NdYTa2O8 (P2)

This crystal was built from NdTaO4 (P2/c) by replacing 50% of the Nd by Y in an ordered pattern.

Structure relaxed by PBEsol in the program VASP. Also run on that structure: the hybrid r2SCANh (VASP). Relaxed separately: the machine-learned potential SevenNet-l3i5.

Computing times, on virtual CPUs of a shared server
Method | k-points | One run
PBEsol (VASP) | 5×5×5 | 12 min on 16 CPUs
r2SCANh (VASP) | 3×3×3 | 15 min on 16 CPUs
SevenNet-l3i5 | n/a | 1 s on 1 CPU
One run is the wall time to compute the 12-atom cell from scratch, at fixed geometry with those k-points, plus any analysis of its bands, orbitals and charges, which differs between methods.

PBEsol: Without U the 4f levels lie too near the Fermi level. r2SCANh: An open 4f shell can settle in one of several states. The spins were started parallel, and another order may lie lower.

data_NdYTa2O8
_symmetry_space_group_name_H-M 'P2'
_symmetry_Int_Tables_number 3
_cell_length_a 5.153
_cell_length_b 5.506
_cell_length_c 5.337
_cell_angle_alpha 90
_cell_angle_beta 96.95
_cell_angle_gamma 90
loop_
_atom_site_label
_atom_site_fract_x
_atom_site_fract_y
_atom_site_fract_z
O1 0.2698 0.4335 0.248
O2 0.7276 0.5589 0.2563
O3 0.2515 0.9155 0.3607
O4 0.7489 0.0899 0.1505
Y1 0 0.234 0.5
Nd1 0 0.7717 0
Ta1 0.5 0.3113 0
Ta2 0.5 0.6873 0.5

Nd has 8 O at 2.33 to 2.59 Å; Y has 8 O at 2.28 to 2.53 Å; Ta has 6 O at 1.88 to 2.19 Å.

Band gap (eV): PBEsol gives 0.56, r2SCANh gives 4.34
Formation energy (eV/atom): PBEsol gives −3.318, SevenNet-l3i5 gives −3.232
Spin moment per atom (μB): PBEsol gives 0.25, r2SCANh gives 0.25
Volume per atom (Å³): PBEsol gives 12.53, SevenNet-l3i5 gives 13.12
Bulk modulus (GPa): SevenNet-l3i5 gives 132

In PBEsol the valence edge is mainly Nd f; the conduction edge is mainly Nd f.

At 0 K, SevenNet-l3i5 finds no imaginary vibration in a supercell of 48 atoms. Its PBEsol energy of mixing from NdTaO4 and YTaO4 in the P2/c structure is +4 meV/atom.